Crystal record: LaInS3 (P3m1)

This crystal was built from LaYS3 (P3m1; itself made from La2O3 by substitution) by replacing Y by In.

Structure relaxed by PBE in the program VASP. Also run on that structure: G0W0@PBE (ABINIT). Relaxed separately: the machine-learned potential PET-OMat-S.

The cell's proportions changed by 48% as it relaxed. A machine-learned potential finds that this structure, once disturbed, distorts and gains at least 101 meV per atom. The G0W0@PBE gap is rough, as its k-mesh is coarse. The formation energy's elemental references include the S8 molecule.

data_LaInS3
_symmetry_space_group_name_H-M 'P3m1'
_symmetry_Int_Tables_number 156
_cell_length_a 4.108
_cell_length_b 4.108
_cell_length_c 9.568
_cell_angle_alpha 90
_cell_angle_beta 90
_cell_angle_gamma 120
loop_
_atom_site_label
_atom_site_fract_x
_atom_site_fract_y
_atom_site_fract_z
S1 0.3333 0.6667 0.3283
S2 0 0 0.6919
S3 0.6667 0.3333 0.9887
In1 0.3333 0.6667 0.8046
La1 0 0 0.1864

La has 6 S at 2.73 to 3.03 Å; In has 6 S at 2.61 to 2.95 Å.

At 0 K, PBE finds a vibration that is very soft or unstable.

Band gap (eV): PBE gives 1.39, G0W0@PBE gives 2.29
Formation energy (eV/atom): PBE gives −1.218, PET-OMat-S gives −1.231
Volume per atom (Å³): PBE gives 27.97, PET-OMat-S gives 28.39
Harmonic-mean electron mass (m_e): PBE gives 0.287
Mean electronic permittivity: PBE gives 6.46
Highest TO phonon at Γ (cm⁻¹): PBE gives 258, PET-OMat-S gives 266

In PBE the gap is indirect; the valence edge is mainly S p; the conduction edge is mainly In s and S p.

Computing times, on virtual CPUs of a shared server
Method | k-points | One run
PBE (VASP) | 6×6×4 | not given
HSE06@PBE (GPAW) | 4×4×2 | 57 s on 2 CPUs
G0W0@PBE (ABINIT) | 3×3×2 | not given
PET-OMat-S | n/a | under 1 s on 1 CPU
One run is the wall time to compute the 5-atom cell from scratch, at fixed geometry with those k-points, plus any analysis of its bands, orbitals and charges, which differs between methods.